Relaxed structures: VPt2

Films of VPt2 with (001) faces were cut to different thicknesses. Each has the bulk's composition, and bare surfaces. The in-plane lattice was held at the bulk's, and all atoms relaxed.

VPt2 (Immm), relaxed in rev-vdW-DF2 (CP2K):
{"group": "Immm", "cell": {"a": 2.733, "b": 3.812, "c": 8.376}, "sites": [["Pt", "4i", 0, 0, 0.3393], ["V", "2a", 0, 0, 0]]}

The (001) surface of VPt2 (Immm), 4.2 Å film, relaxed in PBEsol (VASP):
3
Lattice="3.78 0 0 0 2.7083 0 0 0 15.7028" pbc="T T F"
Pt 0 0 6.484
V 1.89 1.354 7.851
Pt 0 0 9.219

The (001) surface of VPt2 (Immm), 4.2 Å film, relaxed in rev-vdW-DF2 (CP2K):
3
Lattice="3.8124 0 0 0 2.7327 0 0 0 15.7028" pbc="T T F"
Pt 0 0 6.468
V 1.906 1.366 7.851
Pt 0 0 9.235

The (001) surface of VPt2 (Immm), 8.4 Å film, relaxed in PBEsol (VASP):
6
Lattice="3.78 0 0 0 2.7083 0 0 0 19.9087" pbc="T T F"
Pt 0 0 6.58
V 1.89 1.354 7.936
Pt 0 0 9.23
Pt 1.89 1.354 10.679
V 0 0 11.973
Pt 1.89 1.354 13.329

The (001) surface of VPt2 (Immm), 8.4 Å film, relaxed in rev-vdW-DF2 (CP2K):
6
Lattice="3.8124 0 0 0 2.7327 0 0 0 19.9087" pbc="T T F"
Pt 0 0 6.54
V 1.906 1.366 7.915
Pt 0 0 9.223
Pt 1.906 1.366 10.685
V 0 0 11.994
Pt 1.906 1.366 13.368

The (001) surface of VPt2 (Immm), 12.6 Å film, relaxed in PBEsol (VASP):
9
Lattice="3.78 0 0 0 2.7083 0 0 0 24.1146" pbc="T T F"
Pt 0 0 6.598
V 1.89 1.354 7.941
Pt 0 0 9.264
Pt 1.89 1.354 10.729
V 0 0 12.057
Pt 1.89 1.354 13.386
Pt 0 0 14.851
V 1.89 1.354 16.173
Pt 0 0 17.517

The (001) surface of VPt2 (Immm), 12.6 Å film, relaxed in rev-vdW-DF2 (CP2K):
9
Lattice="3.8124 0 0 0 2.7327 0 0 0 24.1146" pbc="T T F"
Pt 0 0 6.541
V 1.906 1.366 7.905
Pt 0 0 9.237
Pt 1.906 1.366 10.717
V 0 0 12.057
Pt 1.906 1.366 13.398
Pt 0 0 14.877
V 1.906 1.366 16.21
Pt 0 0 17.574

The (001) surface of VPt2 (Immm), 16.8 Å film, relaxed in PBEsol (VASP):
12
Lattice="3.78 0 0 0 2.7083 0 0 0 28.3205" pbc="T T F"
Pt 0 0 6.625
V 1.89 1.354 7.969
Pt 0 0 9.29
Pt 1.89 1.354 10.753
V 0 0 12.072
Pt 1.89 1.354 13.416
Pt 0 0 14.905
V 1.89 1.354 16.249
Pt 0 0 17.568
Pt 1.89 1.354 19.031
V 0 0 20.352
Pt 1.89 1.354 21.696

The (001) surface of VPt2 (Immm), 16.8 Å film, relaxed in rev-vdW-DF2 (CP2K):
12
Lattice="3.8124 0 0 0 2.7327 0 0 0 28.3205" pbc="T T F"
Pt 0 0 6.548
V 1.906 1.366 7.912
Pt 0 0 9.244
Pt 1.906 1.366 10.722
V 0 0 12.052
Pt 1.906 1.366 13.409
Pt 0 0 14.911
V 1.906 1.366 16.268
Pt 0 0 17.598
Pt 1.906 1.366 19.076
V 0 0 20.408
Pt 1.906 1.366 21.772
